Relaxed structures: WMoP2As2

One point defect at a time was put into WMoP2As2: Mo vacancy; As-on-W antisite. The perfect cell has 36 atoms. Its lattice was held, and the atoms relaxed.

WMoP2As2 (Cm), relaxed in PBEsol (VASP):
{"group": "Cm", "cell": {"a": 11.429, "b": 3.194, "c": 5.129, "beta": 90.58}, "sites": [["As", "2a", 0.0698, 0, 0.619], ["As", "2a", 0.2959, 0.5, 0.799], ["Mo", "2a", 0.0919, 0.5, 0.0133], ["P", "2a", 0.2053, 0, 0.2909], ["P", "2a", 0.4336, 0.5, 0.1262], ["W", "2a", 0.4034, 0, 0.4856]]}

A neutral Mo vacancy in WMoP2As2 (Cm), 36-atom cell, relaxed in PBEsol (VASP):
35
Lattice="-5.6882 -4.7905 -5.0998 -5.6882 4.7905 -5.0998 5.7402 4.7905 -5.1578" pbc="T T T"
W -4.555 3.2 -12.712
P -2.249 3.203 -11.775
P -2.249 6.378 -11.775
P -8.049 1.486 -11.681
P -4.885 1.62 -10.93
P -4.864 4.791 -10.879
Mo -1.014 1.599 -10.303
Mo -6.69 3.181 -10.305
Mo -0.992 4.791 -10.313
Mo -1.014 7.982 -10.303
As -3.368 1.583 -9.199
As -3.333 4.791 -9.193
As -8.968 0 -9.134
As -6.439 -1.532 -8.368
As -6.439 1.532 -8.368
As -0.785 0 -8.289
As -0.77 3.248 -8.255
As -0.77 6.333 -8.255
W 1.133 1.59 -7.612
W -4.596 3.2 -7.577
W 1.167 4.791 -7.629
W -4.573 0 -7.544
P -2.326 0 -6.609
P -2.361 3.305 -6.582
P 3.418 4.791 -6.636
P 0.803 3.171 -5.83
P -4.94 -1.605 -5.743
P -4.94 1.605 -5.743
P -4.932 4.791 -5.689
Mo -1.002 1.61 -5.205
As -3.353 -1.63 -4.101
As -3.353 1.63 -4.101
As 2.321 3.208 -4.1
As -0.809 0 -3.204
W 1.092 1.591 -2.477

A neutral As-on-W antisite in WMoP2As2 (Cm), 36-atom cell, relaxed in PBEsol (VASP):
36
Lattice="-5.6882 -4.7905 -5.0998 -5.6882 4.7905 -5.0998 5.7402 4.7905 -5.1578" pbc="T T T"
W -4.531 3.185 -12.695
P -8.04 1.596 -11.699
P -2.266 3.214 -11.735
P -2.266 6.367 -11.735
P -4.91 1.557 -10.851
P -4.883 4.791 -10.871
Mo -1.003 1.604 -10.298
Mo -6.729 3.193 -10.292
Mo -1.022 4.791 -10.255
Mo -1.003 7.977 -10.298
As -9.054 0 -9.161
As -3.297 1.799 -9.239
As -3.352 4.791 -9.188
As -6.51 -1.644 -8.314
As -0.693 0 -8.315
As -6.51 1.644 -8.314
As -0.762 3.189 -8.255
As -0.762 6.392 -8.255
As -4.129 0 -7.87
W 1.157 1.605 -7.595
W -4.62 3.237 -7.565
W 1.128 4.791 -7.601
P -2.167 0 -6.603
P -2.351 3.194 -6.599
P 3.378 4.791 -6.61
P -5.021 -1.594 -5.772
P -5.021 1.594 -5.772
P 0.778 3.233 -5.751
P -4.951 4.791 -5.711
Mo -1.041 1.597 -5.192
Mo -1.053 4.791 -5.193
As -3.408 -1.584 -4.114
As -3.408 1.584 -4.114
As 2.391 2.991 -4.139
As -0.847 0 -3.172
W 1.068 1.553 -2.465
